Crystal record: BaSrPtGe (R3m)

The starting structure is a calculated one from the Alexandria database (agm005190364).

How was it computed?
We optimised the atoms and lattice with plane-wave r2SCAN in our DFT code, keeping the symmetry. For comparison we relaxed it with the hybrid HSE06 (our DFT code).

Computing times, on virtual CPUs of a shared AMD EPYC server
Method | k-points | One run
r2SCAN (our DFT code) | 9×9×9 | 76 s on 1 CPU
SCAN (VASP) | 9×9×9 | not given
OFR2 (VASP) | 9×9×9 | not given
HSE06 (our DFT code) | 7×7×7 | 46 s on 6 CPUs
One run is the wall time to compute the 4-atom cell from scratch, at fixed geometry with those k-points, plus any analysis of its bands, orbitals and charges, which differs between methods.

The plasma energy is the unscreened one, from the bands' slopes on the Fermi surface, which was sampled on a fine grid of its own, and not on the k-mesh. It is not the plasmon's energy, which is shifted by transitions between bands. Among metals that have been measured, Drude fits to optical data mostly come within 10% of such values for simple and noble metals. They are up to about 40% lower for transition metals and their compounds, and lower still for strongly correlated ones. The mean over directions is a root mean square, and can be far from the value in any one direction: here the values in the basal plane and along c differ by a factor of up to 5.1. In so anisotropic a metal, the value for the direction that conducts least is rough, and can be off twofold or more. Spin-orbit coupling can matter with Pt: in tests on metals with 5d elements, it lowered the plasma energy by 5% typically and 17% at most. The resistivity is only the part that phonons cause in a perfect, ordered crystal, by the Boltzmann equation with harmonic phonons and no thermal expansion. In tests, half of 74 compounds measured 1.1 to 2 times r2SCAN's value, or 1.2 to 2.1 times PBEsol's, in part from their defects. A quarter measured more, carbides often several times as much, and a few about a third less than was computed. Spin-orbit coupling is left out, and can matter with Pt: in tests with Ta, W, Re, Ir and Pt, leaving it out put the resistivity 4 to 36% low. The mean over directions is the inverse of the mean conductivity, and is near a polycrystal's value. HSE06 tends to make a metal's bands too wide and its moments too large, so a GGA is often nearer to measurement.

What does the calculation predict?
Property | r2SCAN | HSE06
Formation energy (eV/atom) | −0.779 | −0.762
Volume per atom (Å³) | 36.45 | 37.02
Resistivity from phonons at 300 K (mean over directions), in μΩ cm | 70.3 | n/a
Drude plasma energy (mean over directions), in eV | 2.46 | n/a

It has no band gap in r2SCAN. It has none in HSE06 either. Local-orbital LDA in the program SIESTA disagrees on the volume per atom, giving 32.71 Å³.

What is known of its stability?
At 0 K, r2SCAN finds no imaginary vibration in a supercell of 256 atoms.

Where are the atoms?
The crystal is trigonal, R3m (No. 160, hexagonal axes), with a = 4.440 Å, c = 25.620 Å. Its sites are Ge 3a (0, 0, 0.5817); Sr 3a (0, 0, 0.8391); Ba 3a (0, 0, 0.9987); Pt 3a (0, 0, 0.2487).